Relaxed structures: Sr5Se4Te

A uniaxial stress strained Sr5Se4Te along [001]. Positive strain is tensile. Indices refer to the conventional cell of the ordered crystal (Immm). On the cubic axes of the simpler crystal in which Se and Te aren't told apart, [001] is of the type <110>. The atoms and the rest of the lattice relaxed, so that the only stress is the imposed one.

Sr5Se4Te (Immm), relaxed in BEEF-vdW (VASP):
{"group": "Immm", "cell": {"a": 4.539, "b": 6.448, "c": 22.749}, "sites": [["Se", "4j", 0, 0.5, 0.2028], ["Se", "4j", 0, 0.5, 0.3988], ["Sr", "2a", 0, 0, 0], ["Sr", "4i", 0, 0, 0.1988], ["Sr", "4i", 0, 0, 0.3931], ["Te", "2d", 0, 0.5, 0]]}

Sr5Se4Te (Immm), relaxed in optB88-vdW (SIESTA):
{"group": "Immm", "cell": {"a": 4.48, "b": 6.362, "c": 22.459}, "sites": [["Se", "4j", 0, 0.5, 0.203], ["Se", "4j", 0, 0.5, 0.3991], ["Sr", "2a", 0, 0, 0], ["Sr", "4i", 0, 0, 0.1987], ["Sr", "4i", 0, 0, 0.3931], ["Te", "2d", 0, 0.5, 0]]}

Sr5Se4Te (Immm), +1.2% uniaxial strain along [001], relaxed in r2SCAN (our DFT code):
{"group": "Immm", "cell": {"a": 4.468, "b": 6.372, "c": 22.774}, "sites": [["Se", "4j", 0, 0.5, 0.2028], ["Se", "4j", 0, 0.5, 0.3987], ["Sr", "2a", 0, 0, 0], ["Sr", "4i", 0, 0, 0.1989], ["Sr", "4i", 0, 0, 0.3931], ["Te", "2d", 0, 0.5, 0]]}

Sr5Se4Te (Immm), +1.2% uniaxial strain along [001], relaxed in PBEsol (our DFT code):
{"group": "Immm", "cell": {"a": 4.409, "b": 6.29, "c": 22.48}, "sites": [["Se", "4j", 0, 0.5, 0.203], ["Se", "4j", 0, 0.5, 0.399], ["Sr", "2a", 0, 0, 0], ["Sr", "4i", 0, 0, 0.1988], ["Sr", "4i", 0, 0, 0.3931], ["Te", "2d", 0, 0.5, 0]]}

Sr5Se4Te (Immm), +1.2% uniaxial strain along [001], relaxed in BEEF-vdW (VASP):
{"group": "Immm", "cell": {"a": 4.518, "b": 6.44, "c": 23.022}, "sites": [["Se", "4j", 0, 0.5, 0.2027], ["Se", "4j", 0, 0.5, 0.3986], ["Sr", "2a", 0, 0, 0], ["Sr", "4i", 0, 0, 0.1989], ["Sr", "4i", 0, 0, 0.3931], ["Te", "2d", 0, 0.5, 0]]}

Sr5Se4Te (Immm), +1.2% uniaxial strain along [001], relaxed in optB88-vdW (SIESTA):
{"group": "Immm", "cell": {"a": 4.456, "b": 6.356, "c": 22.729}, "sites": [["Se", "4j", 0, 0.5, 0.2029], ["Se", "4j", 0, 0.5, 0.3989], ["Sr", "2a", 0, 0, 0], ["Sr", "4i", 0, 0, 0.1988], ["Sr", "4i", 0, 0, 0.3931], ["Te", "2d", 0, 0.5, 0]]}

Sr5Se4Te (Immm), +2.4% uniaxial strain along [001], relaxed in r2SCAN (our DFT code):
{"group": "Immm", "cell": {"a": 4.447, "b": 6.364, "c": 23.044}, "sites": [["Se", "4j", 0, 0.5, 0.2028], ["Se", "4j", 0, 0.5, 0.3986], ["Sr", "2a", 0, 0, 0], ["Sr", "4i", 0, 0, 0.199], ["Sr", "4i", 0, 0, 0.3931], ["Te", "2d", 0, 0.5, 0]]}

Sr5Se4Te (Immm), +2.4% uniaxial strain along [001], relaxed in PBEsol (our DFT code):
{"group": "Immm", "cell": {"a": 4.386, "b": 6.284, "c": 22.747}, "sites": [["Se", "4j", 0, 0.5, 0.2029], ["Se", "4j", 0, 0.5, 0.3988], ["Sr", "2a", 0, 0, 0], ["Sr", "4i", 0, 0, 0.1989], ["Sr", "4i", 0, 0, 0.3931], ["Te", "2d", 0, 0.5, 0]]}

Sr5Se4Te (Immm), +2.4% uniaxial strain along [001], relaxed in BEEF-vdW (VASP):
{"group": "Immm", "cell": {"a": 4.498, "b": 6.431, "c": 23.295}, "sites": [["Se", "4j", 0, 0.5, 0.2027], ["Se", "4j", 0, 0.5, 0.3985], ["Sr", "2a", 0, 0, 0], ["Sr", "4i", 0, 0, 0.1989], ["Sr", "4i", 0, 0, 0.3931], ["Te", "2d", 0, 0.5, 0]]}

Sr5Se4Te (Immm), +2.4% uniaxial strain along [001], relaxed in optB88-vdW (SIESTA):
{"group": "Immm", "cell": {"a": 4.432, "b": 6.35, "c": 22.998}, "sites": [["Se", "4j", 0, 0.5, 0.2029], ["Se", "4j", 0, 0.5, 0.3988], ["Sr", "2a", 0, 0, 0], ["Sr", "4i", 0, 0, 0.1988], ["Sr", "4i", 0, 0, 0.3931], ["Te", "2d", 0, 0.5, 0]]}

Sr5Se4Te (Immm), +3.6% uniaxial strain along [001], relaxed in r2SCAN (our DFT code):
{"group": "Immm", "cell": {"a": 4.427, "b": 6.356, "c": 23.314}, "sites": [["Se", "4j", 0, 0.5, 0.2027], ["Se", "4j", 0, 0.5, 0.3984], ["Sr", "2a", 0, 0, 0], ["Sr", "4i", 0, 0, 0.1991], ["Sr", "4i", 0, 0, 0.3931], ["Te", "2d", 0, 0.5, 0]]}

Sr5Se4Te (Immm), +3.6% uniaxial strain along [001], relaxed in PBEsol (our DFT code):
{"group": "Immm", "cell": {"a": 4.364, "b": 6.276, "c": 23.013}, "sites": [["Se", "4j", 0, 0.5, 0.2028], ["Se", "4j", 0, 0.5, 0.3987], ["Sr", "2a", 0, 0, 0], ["Sr", "4i", 0, 0, 0.199], ["Sr", "4i", 0, 0, 0.3931], ["Te", "2d", 0, 0.5, 0]]}

Sr5Se4Te (Immm), +3.6% uniaxial strain along [001], relaxed in BEEF-vdW (VASP):
{"group": "Immm", "cell": {"a": 4.479, "b": 6.422, "c": 23.568}, "sites": [["Se", "4j", 0, 0.5, 0.2026], ["Se", "4j", 0, 0.5, 0.3984], ["Sr", "2a", 0, 0, 0], ["Sr", "4i", 0, 0, 0.199], ["Sr", "4i", 0, 0, 0.3931], ["Te", "2d", 0, 0.5, 0]]}

Sr5Se4Te (Immm), +3.6% uniaxial strain along [001], relaxed in optB88-vdW (SIESTA):
{"group": "Immm", "cell": {"a": 4.41, "b": 6.343, "c": 23.268}, "sites": [["Se", "4j", 0, 0.5, 0.2029], ["Se", "4j", 0, 0.5, 0.3987], ["Sr", "2a", 0, 0, 0], ["Sr", "4i", 0, 0, 0.1989], ["Sr", "4i", 0, 0, 0.3931], ["Te", "2d", 0, 0.5, 0]]}

Sr5Se4Te (Immm), +3.6% uniaxial strain along [001], other dimensions held, relaxed in r2SCAN (our DFT code):
{"group": "Immm", "cell": {"a": 4.491, "b": 6.379, "c": 23.314}, "sites": [["Se", "4j", 0, 0.5, 0.2026], ["Se", "4j", 0, 0.5, 0.3983], ["Sr", "2a", 0, 0, 0], ["Sr", "4i", 0, 0, 0.1991], ["Sr", "4i", 0, 0, 0.3931], ["Te", "2d", 0, 0.5, 0]]}

Sr5Se4Te (Immm), +3.6% uniaxial strain along [001], other dimensions held, relaxed in PBEsol (our DFT code):
{"group": "Immm", "cell": {"a": 4.433, "b": 6.296, "c": 23.013}, "sites": [["Se", "4j", 0, 0.5, 0.2027], ["Se", "4j", 0, 0.5, 0.3986], ["Sr", "2a", 0, 0, 0], ["Sr", "4i", 0, 0, 0.199], ["Sr", "4i", 0, 0, 0.3931], ["Te", "2d", 0, 0.5, 0]]}

Sr5Se4Te (Immm), +3.6% uniaxial strain along [001], other dimensions held, relaxed in BEEF-vdW (VASP):
{"group": "Immm", "cell": {"a": 4.539, "b": 6.448, "c": 23.568}, "sites": [["Se", "4j", 0, 0.5, 0.2025], ["Se", "4j", 0, 0.5, 0.3983], ["Sr", "2a", 0, 0, 0], ["Sr", "4i", 0, 0, 0.199], ["Sr", "4i", 0, 0, 0.3931], ["Te", "2d", 0, 0.5, 0]]}

Sr5Se4Te (Immm), +3.6% uniaxial strain along [001], other dimensions held, relaxed in optB88-vdW (SIESTA):
{"group": "Immm", "cell": {"a": 4.48, "b": 6.362, "c": 23.268}, "sites": [["Se", "4j", 0, 0.5, 0.2028], ["Se", "4j", 0, 0.5, 0.3986], ["Sr", "2a", 0, 0, 0], ["Sr", "4i", 0, 0, 0.1989], ["Sr", "4i", 0, 0, 0.3931], ["Te", "2d", 0, 0.5, 0]]}
